SrAg2GaS4 (I-42m)

The starting structure is a calculated one from the Alexandria database (agm002312205).

Method
The geometry is from r2SCAN (our DFT code, 500 eV cutoff) under symmetry constraints. Values from PBEsol (our DFT code) and the machine-learned potential MACE-MPA-0 follow a separate relaxation.

Computing times, on virtual CPUs of a shared AMD EPYC server
Method | k-points | One run
r2SCAN (our DFT code) | 7×7×7 | 62 s on 1 CPU
r2SCAN (VASP) | 7×7×7 | not given
PBEsol (our DFT code) | 7×7×7 | 40 s on 1 CPU
r2SCAN+D3(BJ) (our DFT code) | 7×7×7 | 42 s on 1 CPU
HSE06 (our DFT code) | 7×7×7 | 65 s on 8 CPUs
HISS (our DFT code) | 7×7×7 | 70 s on 8 CPUs
MACE-MPA-0 | n/a | under 1 s on 1 CPU
One run is the wall time to compute the 8-atom cell from scratch, at fixed geometry with those k-points, plus any analysis of its bands, orbitals and charges, which differs between methods.

The formation energy's elemental references include the S8 molecule. The density of states is a broadened average over interpolated bands, and can be 20% or more from the value at the Fermi level itself.

Structure
data_SrAg2GaS4
_symmetry_space_group_name_H-M 'I-42m'
_symmetry_Int_Tables_number 121
_cell_length_a 6.811
_cell_length_b 6.811
_cell_length_c 7.505
_cell_angle_alpha 90
_cell_angle_beta 90
_cell_angle_gamma 90
loop_
_atom_site_label
_atom_site_fract_x
_atom_site_fract_y
_atom_site_fract_z
S1 0.1953 0.1953 0.328
Ga1 0 0 0.5
Sr1 0 0 0
Ag1 0 0.5 0.25

Stability
At 0 K, PBEsol finds a vibration that is very soft or unstable.

Properties
Property | r2SCAN | PBEsol | MACE-MPA-0
Formation energy (eV/atom) | −0.970 | −0.831 | −0.794
Volume per atom (Å³) | 21.76 | 20.95 | 22.25
Density of states at E_F (states/eV per atom) | 0.35 | 0.33 | n/a
Highest phonon at Γ (cm⁻¹) | n/a | 344 | 309

It has no band gap in r2SCAN, and the states at the Fermi level are mainly S p and Ag d. It has none in HSE06 or HISS either.